Relaxed structures from a DFT study of Ti on C's site in C (Fd-3m)

They can include metastable forms and reference structures, such as a clean host or a free molecule. Learned potentials proposed many of the starting structures, and made any amorphous part.

A periodic cell (C127Ti), relaxed in DD-RSH-CAM:
128
Lattice="7.1195 -7.1195 0 7.1195 0 7.1195 0 -7.1195 7.1195" pbc="T T T"
Ti 7.258 -6.939 0.725
C 4.854 -3.95 1.324
C 3.138 -2.233 1.325
C 6.511 -5.51 1.482
C 1.576 -0.57 1.476
C 3.98 -4.865 2.223
C 2.223 -3.106 2.223
C 7.607 -8.47 2.256
C 5.737 -6.604 2.255
C 6.682 -7.528 3.117
C 4.858 -5.753 3.137
C 8.449 -5.762 3.114
C 3.099 -3.989 3.118
C 6.669 -3.952 3.139
C 1.337 -2.23 3.136
C 4.886 -2.203 3.109
C 3.138 -0.419 3.139
C 7.557 -10.223 4.01
C 5.779 -8.428 3.994
C 9.342 -8.437 4.012
C 3.984 -6.65 4.009
C 7.561 -6.646 4.005
C 2.207 -4.881 4.009
C 5.77 -4.866 4.013
C 3.991 -3.097 4.003
C 6.669 -9.321 4.888
C 4.889 -7.54 4.887
C 8.449 -7.544 4.893
C 3.1 -5.775 4.897
C 6.666 -5.76 4.893
C 10.226 -5.762 4.888
C 1.315 -3.991 4.898
C 4.877 -3.99 4.896
C 8.448 -3.983 4.888
C 3.1 -2.213 4.895
C 6.669 -2.234 4.857
C 4.854 -0.419 4.857
C 7.55 -12.003 5.789
C 5.775 -10.207 5.777
C 9.327 -10.222 5.787
C 4.001 -8.431 5.776
C 7.555 -8.432 5.78
C 11.099 -8.437 5.771
C 2.206 -6.657 5.789
C 5.776 -6.653 5.78
C 9.333 -6.651 5.779
C 3.986 -4.881 5.787
C 7.556 -4.873 5.779
C 5.769 -3.107 5.771
C 6.511 -0.576 6.416
C 6.66 -11.093 6.67
C 4.888 -9.32 6.667
C 8.443 -9.324 6.671
C 3.117 -7.549 6.67
C 6.667 -7.542 6.669
C 10.22 -7.543 6.666
C 1.346 -5.751 6.655
C 4.886 -5.766 6.671
C 8.446 -5.762 6.669
C 11.999 -5.761 6.667
C 3.099 -3.991 6.681
C 6.666 -3.988 6.666
C 10.226 -3.982 6.668
C 4.858 -2.232 6.659
C 8.448 -2.208 6.668
C 12.856 -8.47 7.51
C 9.326 -12.003 7.563
C 5.729 -11.931 7.57
C 3.995 -10.211 7.561
C 7.552 -10.209 7.561
C 11.103 -10.223 7.555
C 2.276 -8.475 7.571
C 5.776 -8.431 7.558
C 9.332 -8.432 7.558
C 3.999 -6.655 7.561
C 7.555 -6.652 7.558
C 11.106 -6.646 7.552
C 5.776 -4.875 7.558
C 9.333 -4.873 7.558
C 7.561 -3.1 7.552
C 6.666 -9.318 8.449
C 10.227 -9.32 8.445
C 4.891 -7.544 8.449
C 8.445 -7.542 8.448
C 11.996 -7.527 8.433
C 6.667 -5.763 8.448
C 10.22 -5.76 8.449
C 4.889 -3.982 8.445
C 8.448 -3.987 8.449
C 6.682 -2.212 8.434
C 8.445 -11.094 8.454
C 3.117 -5.764 8.455
C 11.12 -11.99 9.337
C 5.769 -10.201 9.343
C 9.337 -10.207 9.337
C 12.898 -10.208 9.334
C 4.006 -8.437 9.343
C 7.554 -8.431 9.337
C 11.118 -8.428 9.334
C 5.776 -6.652 9.337
C 9.332 -6.652 9.338
C 7.555 -4.875 9.338
C 9.395 -13.785 9.38
C 7.545 -11.934 9.38
C 10.229 -11.099 10.226
C 8.448 -9.321 10.226
C 12.012 -9.316 10.222
C 6.665 -7.543 10.224
C 10.227 -7.54 10.226
C 4.889 -5.761 10.226
C 8.444 -5.765 10.23
C 6.67 -3.981 10.226
C 11.114 -13.774 11.117
C 9.337 -11.99 11.119
C 12.895 -11.99 11.113
C 7.553 -10.211 11.117
C 11.118 -10.209 11.114
C 5.769 -8.437 11.107
C 9.336 -8.431 11.113
C 7.552 -6.655 11.115
C 12.008 -11.099 12.005
C 10.229 -9.32 12.004
C 8.446 -7.548 12
C 6.66 -5.764 11.999
C 12.849 -13.783 12.837
C 7.545 -8.475 12.84
C 11.112 -11.989 12.895
C 9.337 -10.213 12.895

A periodic cell (C127Ti, charge +1, atomic moments summing to 0.9 μB), relaxed in r2SCAN:
128
Lattice="7.1195 -7.1195 0 7.1195 0 7.1195 0 -7.1195 7.1195" pbc="T T T"
C 3.113 -2.218 1.332
C 4.864 -3.97 1.357
C 1.364 -0.467 1.36
C 6.513 -5.573 1.621
C 7.568 -8.451 2.226
C 3.993 -4.888 2.24
C 2.222 -3.108 2.225
C 5.765 -6.662 2.284
C 6.681 -7.564 3.133
C 8.464 -5.779 3.134
C 3.109 -3.997 3.118
C 1.33 -2.222 3.117
C 4.887 -2.218 3.113
C 3.112 -0.436 3.113
C 4.868 -5.779 3.154
C 6.675 -3.968 3.158
C 7.57 -10.228 4.004
C 5.792 -8.456 4.016
C 9.341 -8.449 4.002
C 4.011 -6.676 4.011
C 7.571 -6.672 4.016
C 2.234 -4.893 4.001
C 5.785 -4.889 4.026
C 4.005 -3.112 4.007
C 6.684 -9.345 4.904
C 4.904 -7.566 4.903
C 8.459 -7.563 4.901
C 3.146 -5.788 4.875
C 6.681 -5.784 4.906
C 10.243 -5.788 4.903
C 1.347 -3.985 4.88
C 4.895 -4.007 4.902
C 8.465 -4.008 4.903
C 6.675 -2.263 4.863
C 3.109 -2.223 4.891
C 4.863 -0.462 4.864
C 7.609 -11.99 5.766
C 5.793 -10.237 5.795
C 9.354 -10.226 5.788
C 4.016 -8.457 5.791
C 7.571 -8.453 5.792
C 11.112 -8.465 5.782
C 2.282 -6.667 5.758
C 5.792 -6.675 5.792
C 9.349 -6.675 5.792
C 4.019 -4.893 5.788
C 7.572 -4.897 5.792
C 5.785 -3.131 5.784
C 6.507 -0.73 6.466
C 1.564 -5.658 6.559
C 6.694 -11.113 6.697
C 4.903 -9.344 6.683
C 8.463 -9.34 6.68
C 3.132 -7.566 6.676
C 6.682 -7.564 6.681
C 10.235 -7.568 6.679
C 4.905 -5.785 6.68
C 8.461 -5.786 6.681
C 12.01 -5.8 6.694
C 3.147 -3.979 6.683
C 6.681 -4.011 6.679
C 10.243 -4.008 6.683
C 4.867 -2.26 6.673
C 8.465 -2.239 6.674
Ti 7.239 -13.562 7.331
C 5.755 -11.968 7.615
C 9.403 -11.979 7.565
C 3.998 -10.223 7.571
C 7.577 -10.225 7.578
C 11.131 -10.235 7.571
C 5.791 -8.452 7.571
C 9.35 -8.454 7.572
C 12.883 -8.509 7.558
C 2.224 -8.447 7.565
C 4.014 -6.673 7.569
C 7.571 -6.676 7.57
C 11.124 -6.68 7.575
C 5.792 -4.897 7.57
C 9.349 -4.896 7.57
C 7.571 -3.121 7.567
C 8.468 -11.111 8.463
C 6.68 -9.338 8.463
C 10.245 -9.342 8.46
C 4.9 -7.562 8.457
C 8.462 -7.564 8.46
C 12.019 -7.562 8.456
C 3.132 -5.78 8.461
C 6.682 -5.786 8.459
C 10.235 -5.784 8.463
C 4.904 -4.008 8.462
C 8.459 -4.006 8.458
C 6.681 -2.239 8.459
C 9.343 -13.789 9.341
C 7.572 -8.454 9.349
C 4 -8.447 9.342
C 5.791 -6.676 9.347
C 9.351 -6.677 9.35
C 7.571 -4.897 9.348
C 7.579 -11.965 9.41
C 11.136 -12.015 9.353
C 5.783 -10.217 9.358
C 9.357 -10.23 9.353
C 12.911 -10.241 9.352
C 11.135 -8.456 9.352
C 10.247 -11.125 10.243
C 8.466 -9.343 10.239
C 12.026 -9.347 10.242
C 6.68 -7.568 10.233
C 10.245 -7.565 10.238
C 4.904 -5.788 10.24
C 8.463 -5.785 10.235
C 6.684 -4.009 10.241
C 11.117 -13.795 11.117
C 9.356 -12.014 11.136
C 12.913 -12.019 11.132
C 7.578 -10.235 11.131
C 11.135 -10.237 11.132
C 5.783 -8.463 11.111
C 9.357 -8.457 11.127
C 7.577 -6.682 11.121
C 12.028 -11.129 12.025
C 10.247 -9.348 12.021
C 8.467 -7.567 12.008
C 6.693 -5.802 12.008
C 12.873 -13.84 12.861
C 11.135 -12.017 12.912
C 9.356 -10.241 12.909
C 7.578 -8.515 12.861
